NbNO2F6 (C2/m)

NbNO2F6 was modelled from VNO2F6 (C2/m) by replacing V by Nb.

Structure relaxed by r2SCAN+D3(BJ) in the program VASP. Also run on that structure: the hybrid HSE06+D3(BJ) (VASP). Relaxed separately: rev-vdW-DF2 (VASP) and the machine-learned potential SevenNet-l3i5+D3(BJ).

Computing times, on virtual CPUs of a shared Intel Xeon server
Method | k-points | One run
r2SCAN+D3(BJ) (VASP) | 5×5×5 | not given
r2SCAN+D3(BJ) (GPAW) | 5×5×5 | 2.8 min on 8 CPUs
rev-vdW-DF2 (VASP) | 5×5×5 | not given
mBJ (VASP) | 5×5×5 | not given
DD-RSH-CAM (VASP) | 3×3×3 | not given
HSE06+D3(BJ) (VASP) | 3×3×3 | not given
HSE06+BSE (VASP) | 5×5×5 | not given
SevenNet-l3i5+D3(BJ) | n/a | under 1 s on 1 CPU
One run is the wall time to compute the 10-atom cell from scratch, at fixed geometry with those k-points, plus any analysis of its bands, orbitals and charges, which differs between methods. One run of DD-RSH-CAM (VASP) leaves out the run for its permittivity. The time of a method with +BSE in its name includes its semilocal bands and screening, but not the run whose gap it borrows.

The crystal is monoclinic (C2/m). Its primitive cell in extended XYZ format, in Å:
10
Lattice="4.4325 -2.9919 0.0633 4.4325 2.9919 0.0633 0.0578 0 4.9782" pbc="T T T"
N 4.461 0 2.552
O 3.488 0 1.975
O 5.435 0 3.13
F 1.215 0 3.477
F 7.707 0 1.628
F 5.458 -1.617 0.907
F 3.464 1.617 4.198
F 3.464 -1.617 4.198
F 5.458 1.617 0.907
Nb 0 0 0

Nb has 6 F at 1.90 to 1.91 Å.

Band gap (eV): r2SCAN+D3(BJ) gives 4.21, HSE06+D3(BJ) gives 5.96, rev-vdW-DF2 gives 3.50
Formation energy (eV/atom): r2SCAN+D3(BJ) gives −2.238, rev-vdW-DF2 gives −2.178
Volume per atom (Å³): r2SCAN+D3(BJ) gives 13.20, rev-vdW-DF2 gives 13.79, SevenNet-l3i5+D3(BJ) gives 15.29
Bulk modulus (GPa): SevenNet-l3i5+D3(BJ) gives 8

In r2SCAN+D3(BJ) the gap is nearly direct; the valence edge is mainly F p; the conduction edge is mainly O p and N p. In GPAW, r2SCAN+D3(BJ) gives a band gap of 4.56 eV and a volume per atom of 12.37 Å³. The hybrid DD-RSH-CAM in the program VASP disagrees on the band gap, giving 10.17 eV. Excitons were added by the Bethe-Salpeter equation (HSE06+BSE, in VASP), on PBEsol bands moved rigidly to the gap of HSE06+D3(BJ). In tests, such excitons' binding energies lay up to 35% above those of published calculations. The ions are held still. In a polar crystal their screening weakens the real binding, at times severalfold if it is well under 1 eV. The equation's k-mesh and limited bands can put its refractive index 5% off, or 10% near the absorption edge. HSE06's gap is often 1 to 3 eV too narrow in a wide-gap crystal, and about 1 eV in a thin film, which puts the excitons too low by as much, and an index up to 15% too high. In HSE06+BSE, the lowest direct exciton's binding energy is 3.13 eV, the lowest bright exciton's energy is 4.21 eV and the mean refractive index at 589 nm is 1.64. The binding energy counts from the smallest direct gap, and that exciton is dark or weak.

At 0 K, SevenNet-l3i5+D3(BJ) finds no imaginary vibration in a supercell of 80 atoms.